Computed properties of Zr4Co4Sb3As (P-43m)

This crystal was built from ZrCoBi (F-43m) by replacing 75% of the Bi by Sb in an ordered pattern, then replacing Bi by As.

Method
We optimised the atoms and lattice with plane-wave PBE in VASP, keeping the symmetry. We then ran G0W0@PBE (VASP) and r2SCAN (GPAW) on the result. For comparison we relaxed it with the machine-learned potential PET-OMat-S.

Computing times, on virtual CPUs of a shared server
Method | k-points | One run
PBE (VASP) | 4×4×4 | not given
r2SCAN (GPAW) | 4×4×4 | 25 min on 8 CPUs
G0W0@PBE (VASP) | 2×2×2 | not given
PET-OMat-S | n/a | under 1 s on 1 CPU
One run is the wall time to compute the 12-atom cell from scratch, at fixed geometry with those k-points, plus any analysis of its bands, orbitals and charges, which differs between methods.

The G0W0@PBE gap is rough, as its k-mesh is coarse. The properties listed below are for a state with no moment on Co.

Properties
Property | Method and value
Band gap (eV) | PBE gives 1.04, G0W0@PBE gives 1.24, r2SCAN gives 1.19
Formation energy (eV/atom) | PBE gives −0.772, PET-OMat-S gives −0.768
Volume per atom (Å³) | PBE gives 18.34, PET-OMat-S gives 18.36
Bulk modulus (GPa) | PBE gives 138, PET-OMat-S gives 134
Harmonic-mean electron mass (m_e) | PBE gives 1.875
Harmonic-mean hole mass (m_e) | PBE gives 1.39
Shear modulus (GPa) | PBE gives 78, PET-OMat-S gives 81
Debye temperature from elasticity (K) | PBE gives 395, PET-OMat-S gives 402

In PBE the gap is indirect; the valence edge is mainly Co d; the conduction edge is mainly Co d.

Stability
At 0 K, PBE finds no imaginary vibration at the zone centre.

Structure
The crystal is cubic (P-43m). Its primitive cell in POSCAR format:
Zr4Co4Sb3As
1.0
6.0377 0 0
0 6.0377 0
0 0 6.0377
Co Zr Sb As
4 4 3 1
Direct
0.7536 0.7464 0.7536
0.2464 0.2536 0.7536
0.7536 0.2536 0.2464
0.2464 0.7464 0.2464
0 0 0
0.5 0.5 0
0 0.5 0.5
0.5 0 0.5
0.5 0.5 0.5
0 0 0.5
0.5 0 0
0 0.5 0